TiMo3SSe7 (Pm)

This crystal was derived from WMo3SSe7 (Pm; itself made from MoSe2 by substitution) by replacing W by Ti.

We optimised the atoms and lattice with plane-wave r2SCAN+D3(BJ) in VASP, keeping the symmetry. For comparison we relaxed it with rev-vdW-DF2 (VASP) and vdW-DF2 (VASP).

Computing times, on virtual CPUs of a shared Intel Xeon server
Method | k-points | One run
r2SCAN+D3(BJ) (VASP) | 5×9×2 | not given
r2SCAN+D3(BJ) (GPAW) | 5×9×2 | 4.2 min on 8 CPUs
rev-vdW-DF2 (VASP) | 5×9×2 | not given
vdW-DF2 (VASP) | 5×9×2 | not given
One run is the wall time to compute the 12-atom cell from scratch, at fixed geometry with those k-points, plus any analysis of its bands, orbitals and charges, which differs between methods.

The formation energy's elemental references include the S8 molecule. vdW-DF2 is the second nonlocal van der Waals functional, made for molecules. The density of states is a broadened average over interpolated bands, and can be 20% or more from the value at the Fermi level itself.

data_TiMo3SSe7
_symmetry_space_group_name_H-M 'Pm'
_symmetry_Int_Tables_number 6
_cell_length_a 5.786
_cell_length_b 3.315
_cell_length_c 12.768
_cell_angle_alpha 90
_cell_angle_beta 90.13
_cell_angle_gamma 90
loop_
_atom_site_label
_atom_site_fract_x
_atom_site_fract_y
_atom_site_fract_z
S1 0.171 0 0.3693
Se1 0.3338 0.5 0.8773
Se2 0.3318 0.5 0.6192
Se3 0.1706 0 0.123
Se4 0.8332 0 0.8773
Se5 0.6658 0.5 0.383
Se6 0.8328 0 0.6195
Se7 0.6677 0.5 0.1258
Mo1 0.1658 0 0.7484
Mo2 0.3291 0.5 0.2537
Mo3 0.6657 0.5 0.7482
Ti1 0.8329 0 0.2552

Method | Formation energy (eV/atom) | Volume per atom (Å³) | Density of states within 0.4 eV of E_F (states/eV per atom)
r2SCAN+D3(BJ) | −0.848 | 20.41 | 0.35
rev-vdW-DF2 | −0.775 | 20.38 | 0.41
vdW-DF2 | −0.676 | 23.33 | 0.44

It has no band gap in r2SCAN+D3(BJ). The tight-binding model GFN1-xTB has no result, as it relaxes the crystal to another structure.